Relaxed structures: Ba2SrRu3O9

In Ba2SrRu3O9, every Sr atom was replaced by Ca or Pb. Each began in the structure of Ba2SrRu3O9, and the atoms and the lattice relaxed within its symmetry.

Ba2CaRu3O9 (R-3m), unstable to distortion according to a learned potential, relaxed in PBEsol (VASP):
{"group": "R-3m", "cell": {"a": 5.6, "c": 21.474}, "sites": [["Ba", "6c", 0, 0, 0.2189], ["Ca", "3a", 0, 0, 0], ["O", "9e", 0, 0.5, 0], ["O", "18h", 0.0137, 0.5069, 0.2262], ["Ru", "3b", 0, 0, 0.5], ["Ru", "6c", 0, 0, 0.383]]}

Ba2PbRu3O9 (R-3m), unstable to distortion according to a learned potential, relaxed in PBEsol (VASP):
{"group": "R-3m", "cell": {"a": 5.647, "c": 21.562}, "sites": [["Ba", "6c", 0, 0, 0.2202], ["O", "9e", 0, 0.5, 0], ["O", "18h", 0.0175, 0.5088, 0.2256], ["Pb", "3a", 0, 0, 0], ["Ru", "3b", 0, 0, 0.5], ["Ru", "6c", 0, 0, 0.3833]]}

Ba2CaRu3O9 (R-3m), held on the lattice of Ba2SrRu3O9, relaxed in r2SCAN (VASP):
{"group": "R-3m", "cell": {"a": 5.695, "c": 21.519}, "sites": [["Ba", "6c", 0, 0, 0.2184], ["Ca", "3a", 0, 0, 0], ["O", "9e", 0, 0.5, 0], ["O", "18h", 0.0168, 0.5084, 0.2264], ["Ru", "3b", 0, 0, 0.5], ["Ru", "6c", 0, 0, 0.3827]]}

Ba2CaRu3O9 (R-3m), held on the lattice of Ba2SrRu3O9, relaxed in PBEsol (VASP):
{"group": "R-3m", "cell": {"a": 5.636, "c": 21.488}, "sites": [["Ba", "6c", 0, 0, 0.2191], ["Ca", "3a", 0, 0, 0], ["O", "9e", 0, 0.5, 0], ["O", "18h", 0.0157, 0.5078, 0.2263], ["Ru", "3b", 0, 0, 0.5], ["Ru", "6c", 0, 0, 0.3829]]}
